Magnetic moments of La4Os4Fe2O19 (I222)

The starting structure is that of Nd4Os6O19 (I222), with the Os on one of its sites replaced by Fe, and Nd replaced by La.

Method
VASP relaxed the atoms and the lattice in PBE+U, with PBE PAW potentials (O, Fe_pv, La, Os), a 520 eV cutoff, Gaussian smearing of 0.05 eV, U = 5.3 eV on Fe d and 4×4×4 k-points along the computed cell's own vectors. r2SCAN was run once at that geometry, with no U, from the same starting spins. The spins are collinear and spin–orbit coupling is left out, so no moment has an orbital part. An atom's moment is the part within a sphere round it, so the atoms' moments needn't add up to the cell's. In a test, such moments on V to Ni lay typically 0.2 to 0.4 μB from measured ordered moments. In a test, a search of spin orders like the one below ended with antiparallel spins for three in four known antiferromagnets, and with parallel ones for seven in eight ferromagnets.

Computing times, on virtual CPUs of a shared Intel Xeon server
Method | k-points | Work | Runs | Total CPU time
PBE+U (VASP) | 4×4×4 | 1 cell of 29 atoms, relaxed | 9 | 18 h
r2SCAN (VASP) | 4×4×4 | 1 cell of 29 atoms, fixed geometry | 1 | 28 h
A total includes any relaxation, mostly from another method's geometry, and further runs for band edges, spin states, other properties or references, whose cells and meshes can differ.

In a metal, r2SCAN tends to overstate moments. The PBE+U formation energy is against the pure elements, each relaxed by the same method but with no U on Fe. It includes the fitted corrections of Wang et al. (2021) that the Materials Project uses: −0.687 eV for each O and −2.256 eV for each Fe. In a test on known compounds, such values lay typically 0.05 eV per atom from measured enthalpies, and over 0.18 in one case of ten. It doesn't show whether the crystal is stable against other compounds.

Structure
The crystal is orthorhombic, I222 (No. 23), with a = 8.983 Å, b = 9.051 Å, c = 9.211 Å. These and the sites are of the conventional cell, and the computed one has 29 atoms.

Element | Site | Position | Spin moment in PBE+U (μB) | Spin moment in r2SCAN (μB)
O | 4g | 0, 0.3247, 0 | −0.01 | 0.02
O | 4i | 0, 0, 0.3269 | 0.02 | −0.07
O | 4e | 0.3337, 0, 0 | 0.18 | 0.23
O | 2a | 0, 0, 0 | 0.00 | 0.00
O | 8k | 0.2836, 0.3430, 0.0261 | −0.01 | −0.03
O | 8k | 0.0271, 0.2791, 0.3422 | 0.05 | 0.03
O | 8k | 0.3380, 0.0309, 0.2917 | 0.04 | 0.11
Fe | 4j | 1/2, 0, 0.1484 | 4.21 | 3.95
La | 8k | 0.3306, 0.3499, 0.3434 | 0.01 | 0.01
Os | 4h | 0, 0.1387, 1/2 | −0.41 | −1.14
Os | 4f | 0.1351, 1/2, 0 | −0.01 | 0.68

Results
Net spin moment of the 29-atom cell: PBE+U gives 8.51 μB, r2SCAN gives 8.00 μB
Formation energy: PBE+U gives −2.379 eV/atom
Volume: PBE+U gives 12.91 Å³ per atom

In PBE+U the state given has antiparallel spins that don't cancel, and no gap or one of under 0.1 eV. Its spins started with sizes of 5 μB on Fe and 1 μB on some of the Os. The crystal was first relaxed from a start with parallel spins, and two other patterns of signs were then tried at that geometry. The lower lay 6 meV per atom of Fe or Os below the first state, so it was relaxed in its turn and is the one given. The first had parallel spins, with a net moment of 10.24 μB for this cell. So small a difference leaves the true order open. The relaxation kept the symmetry of the atoms and their starting spins. Any distortions of under 0.02 Å were then averaged out. r2SCAN reached another spin state than PBE+U did.